Relaxed structures: Ru5Ni

Hydrostatic pressure was applied to Ru5Ni. The atoms and the lattice relaxed at each pressure.

Ru5Ni (P-6m2), relaxed in LDA (VASP):
{"group": "P-6m2", "cell": {"a": 2.662, "c": 12.433}, "sites": [["Ni", "1e", "2/3", "1/3", 0], ["Ru", "1d", "1/3", "2/3", 0.5], ["Ru", "2h", "1/3", "2/3", 0.1616], ["Ru", "2i", "2/3", "1/3", 0.3285]]}

Ru5Ni (P-6m2), relaxed in r2SCAN-L (VASP):
{"group": "P-6m2", "cell": {"a": 2.707, "c": 12.641}, "sites": [["Ni", "1e", "2/3", "1/3", 0], ["Ru", "1d", "1/3", "2/3", 0.5], ["Ru", "2h", "1/3", "2/3", 0.1621], ["Ru", "2i", "2/3", "1/3", 0.3286]]}

Ru5Ni (P-6m2), relaxed in HSEsol (our DFT code):
{"group": "P-6m2", "cell": {"a": 2.655, "c": 12.367}, "sites": [["Ni", "1e", "2/3", "1/3", 0], ["Ru", "1d", "1/3", "2/3", 0.5], ["Ru", "2h", "1/3", "2/3", 0.1626], ["Ru", "2i", "2/3", "1/3", 0.3282]]}

Ru5Ni (P-6m2), at 5 GPa, relaxed in r2SCAN (our DFT code):
{"group": "P-6m2", "cell": {"a": 2.675, "c": 12.486}, "sites": [["Ni", "1e", "2/3", "1/3", 0], ["Ru", "1d", "1/3", "2/3", 0.5], ["Ru", "2h", "1/3", "2/3", 0.1617], ["Ru", "2i", "2/3", "1/3", 0.3285]]}

Ru5Ni (P-6m2), at 5 GPa, relaxed in PBEsol (our DFT code):
{"group": "P-6m2", "cell": {"a": 2.662, "c": 12.455}, "sites": [["Ni", "1e", "2/3", "1/3", 0], ["Ru", "1d", "1/3", "2/3", 0.5], ["Ru", "2h", "1/3", "2/3", 0.162], ["Ru", "2i", "2/3", "1/3", 0.3287]]}

Ru5Ni (P-6m2), at 5 GPa, relaxed in r2SCAN+rVV10 (our DFT code):
{"group": "P-6m2", "cell": {"a": 2.667, "c": 12.457}, "sites": [["Ni", "1e", "2/3", "1/3", 0], ["Ru", "1d", "1/3", "2/3", 0.5], ["Ru", "2h", "1/3", "2/3", 0.1616], ["Ru", "2i", "2/3", "1/3", 0.3285]]}

Ru5Ni (P-6m2), at 5 GPa, relaxed in r2SCAN-L (VASP):
{"group": "P-6m2", "cell": {"a": 2.692, "c": 12.572}, "sites": [["Ni", "1e", "2/3", "1/3", 0], ["Ru", "1d", "1/3", "2/3", 0.5], ["Ru", "2h", "1/3", "2/3", 0.1616], ["Ru", "2i", "2/3", "1/3", 0.3285]]}

Ru5Ni (P-6m2), at 5 GPa, relaxed in HSEsol (our DFT code):
{"group": "P-6m2", "cell": {"a": 2.643, "c": 12.311}, "sites": [["Ni", "1e", "2/3", "1/3", 0], ["Ru", "1d", "1/3", "2/3", 0.5], ["Ru", "2h", "1/3", "2/3", 0.1622], ["Ru", "2i", "2/3", "1/3", 0.3281]]}

Ru5Ni (P-6m2), at 10 GPa, relaxed in r2SCAN (our DFT code):
{"group": "P-6m2", "cell": {"a": 2.662, "c": 12.428}, "sites": [["Ni", "1e", "2/3", "1/3", 0], ["Ru", "1d", "1/3", "2/3", 0.5], ["Ru", "2h", "1/3", "2/3", 0.1614], ["Ru", "2i", "2/3", "1/3", 0.3284]]}

Ru5Ni (P-6m2), at 10 GPa, relaxed in PBEsol (our DFT code):
{"group": "P-6m2", "cell": {"a": 2.65, "c": 12.398}, "sites": [["Ni", "1e", "2/3", "1/3", 0], ["Ru", "1d", "1/3", "2/3", 0.5], ["Ru", "2h", "1/3", "2/3", 0.1616], ["Ru", "2i", "2/3", "1/3", 0.3286]]}

Ru5Ni (P-6m2), at 10 GPa, relaxed in r2SCAN+rVV10 (our DFT code):
{"group": "P-6m2", "cell": {"a": 2.655, "c": 12.401}, "sites": [["Ni", "1e", "2/3", "1/3", 0], ["Ru", "1d", "1/3", "2/3", 0.5], ["Ru", "2h", "1/3", "2/3", 0.1612], ["Ru", "2i", "2/3", "1/3", 0.3284]]}

Ru5Ni (P-6m2), at 10 GPa, relaxed in r2SCAN-L (VASP):
{"group": "P-6m2", "cell": {"a": 2.678, "c": 12.51}, "sites": [["Ni", "1e", "2/3", "1/3", 0], ["Ru", "1d", "1/3", "2/3", 0.5], ["Ru", "2h", "1/3", "2/3", 0.1612], ["Ru", "2i", "2/3", "1/3", 0.3285]]}

Ru5Ni (P-6m2), at 10 GPa, relaxed in HSEsol (our DFT code):
{"group": "P-6m2", "cell": {"a": 2.632, "c": 12.259}, "sites": [["Ni", "1e", "2/3", "1/3", 0], ["Ru", "1d", "1/3", "2/3", 0.5], ["Ru", "2h", "1/3", "2/3", 0.1618], ["Ru", "2i", "2/3", "1/3", 0.328]]}

Ru5Ni (P-6m2), at 20 GPa, relaxed in r2SCAN (our DFT code):
{"group": "P-6m2", "cell": {"a": 2.638, "c": 12.324}, "sites": [["Ni", "1e", "2/3", "1/3", 0], ["Ru", "1d", "1/3", "2/3", 0.5], ["Ru", "2h", "1/3", "2/3", 0.1608], ["Ru", "2i", "2/3", "1/3", 0.3283]]}

Ru5Ni (P-6m2), at 20 GPa, relaxed in PBEsol (our DFT code):
{"group": "P-6m2", "cell": {"a": 2.627, "c": 12.295}, "sites": [["Ni", "1e", "2/3", "1/3", 0], ["Ru", "1d", "1/3", "2/3", 0.5], ["Ru", "2h", "1/3", "2/3", 0.161], ["Ru", "2i", "2/3", "1/3", 0.3285]]}

Ru5Ni (P-6m2), at 20 GPa, relaxed in LDA (VASP):
{"group": "P-6m2", "cell": {"a": 2.616, "c": 12.226}, "sites": [["Ni", "1e", "2/3", "1/3", 0], ["Ru", "1d", "1/3", "2/3", 0.5], ["Ru", "2h", "1/3", "2/3", 0.1603], ["Ru", "2i", "2/3", "1/3", 0.3282]]}

Ru5Ni (P-6m2), at 20 GPa, relaxed in r2SCAN+rVV10 (our DFT code):
{"group": "P-6m2", "cell": {"a": 2.632, "c": 12.299}, "sites": [["Ni", "1e", "2/3", "1/3", 0], ["Ru", "1d", "1/3", "2/3", 0.5], ["Ru", "2h", "1/3", "2/3", 0.1607], ["Ru", "2i", "2/3", "1/3", 0.3283]]}

Ru5Ni (P-6m2), at 20 GPa, relaxed in r2SCAN-L (VASP):
{"group": "P-6m2", "cell": {"a": 2.652, "c": 12.398}, "sites": [["Ni", "1e", "2/3", "1/3", 0], ["Ru", "1d", "1/3", "2/3", 0.5], ["Ru", "2h", "1/3", "2/3", 0.1606], ["Ru", "2i", "2/3", "1/3", 0.3283]]}

Ru5Ni (P-6m2), at 20 GPa, relaxed in HSEsol (our DFT code):
{"group": "P-6m2", "cell": {"a": 2.611, "c": 12.165}, "sites": [["Ni", "1e", "2/3", "1/3", 0], ["Ru", "1d", "1/3", "2/3", 0.5], ["Ru", "2h", "1/3", "2/3", 0.1612], ["Ru", "2i", "2/3", "1/3", 0.3279]]}

Ru5Ni (P-6m2), at 20 GPa, relaxed in HSE06 (our DFT code):
{"group": "P-6m2", "cell": {"a": 2.626, "c": 12.239}, "sites": [["Ni", "1e", "2/3", "1/3", 0], ["Ru", "1d", "1/3", "2/3", 0.5], ["Ru", "2h", "1/3", "2/3", 0.1616], ["Ru", "2i", "2/3", "1/3", 0.3281]]}
